Relaxed structures: AlB7N8

In AlB7N8, every Al atom was replaced by Sc, Ga or In. Each began in the structure of AlB7N8, and the atoms and the lattice relaxed within its symmetry.

AlB7N8 (Imm2), unstable to distortion according to a learned potential, relaxed in LDA (CP2K):
{"group": "Imm2", "cell": {"a": 2.556, "b": 26.32, "c": 4.489}, "sites": [["Al", "2b", 0, 0.5, 0.027], ["B", "2a", 0, 0, 0.0189], ["B", "4d", 0, 0.125, 0.9901], ["B", "4d", 0, 0.25, 0.0002], ["B", "4d", 0, 0.3748, 0.9891], ["N", "2a", 0, 0, 0.315], ["N", "2b", 0, 0.5, 0.3874], ["N", "4d", 0, 0.125, 0.6568], ["N", "4d", 0, 0.25, 0.3329], ["N", "4d", 0, 0.3746, 0.6569]]}

ScB7N8 (Imm2), unstable to distortion according to a learned potential, relaxed in r2SCAN+D3(BJ) (VASP):
{"group": "Imm2", "cell": {"a": 2.598, "b": 25.566, "c": 4.665}, "sites": [["B", "2a", 0, 0, 0.9653], ["B", "4d", 0, 0.1241, 0.0164], ["B", "4d", 0, 0.2499, 0.0074], ["B", "4d", 0, 0.3756, 0.0201], ["N", "2a", 0, 0, 0.6859], ["N", "2b", 0, 0.5, 0.5647], ["N", "4d", 0, 0.123, 0.352], ["N", "4d", 0, 0.2501, 0.674], ["N", "4d", 0, 0.3755, 0.3511], ["Sc", "2b", 0, 0.5, 0.9423]]}

ScB7N8 (Imm2), unstable to distortion according to a learned potential, relaxed in rev-vdW-DF2 (VASP):
{"group": "Imm2", "cell": {"a": 2.61, "b": 25.255, "c": 4.68}, "sites": [["B", "2a", 0, 0, 0.9697], ["B", "4d", 0, 0.1244, 0.0144], ["B", "4d", 0, 0.2499, 0.0079], ["B", "4d", 0, 0.3753, 0.0181], ["N", "2a", 0, 0, 0.6895], ["N", "2b", 0, 0.5, 0.5678], ["N", "4d", 0, 0.1232, 0.3498], ["N", "4d", 0, 0.2501, 0.6747], ["N", "4d", 0, 0.3752, 0.3489], ["Sc", "2b", 0, 0.5, 0.9453]]}

InB7N8 (Imm2), unstable to distortion according to a learned potential, relaxed in LDA (CP2K):
{"group": "Imm2", "cell": {"a": 2.605, "b": 26.119, "c": 4.701}, "sites": [["B", "2a", 0, 0, 0.9942], ["B", "4d", 0, 0.1259, 0.0078], ["B", "4d", 0, 0.25, 0.9975], ["B", "4d", 0, 0.3739, 0.0098], ["In", "2b", 0, 0.5, 0.965], ["N", "2a", 0, 0, 0.7246], ["N", "2b", 0, 0.5, 0.589], ["N", "4d", 0, 0.1255, 0.3425], ["N", "4d", 0, 0.25, 0.664], ["N", "4d", 0, 0.3739, 0.3421]]}
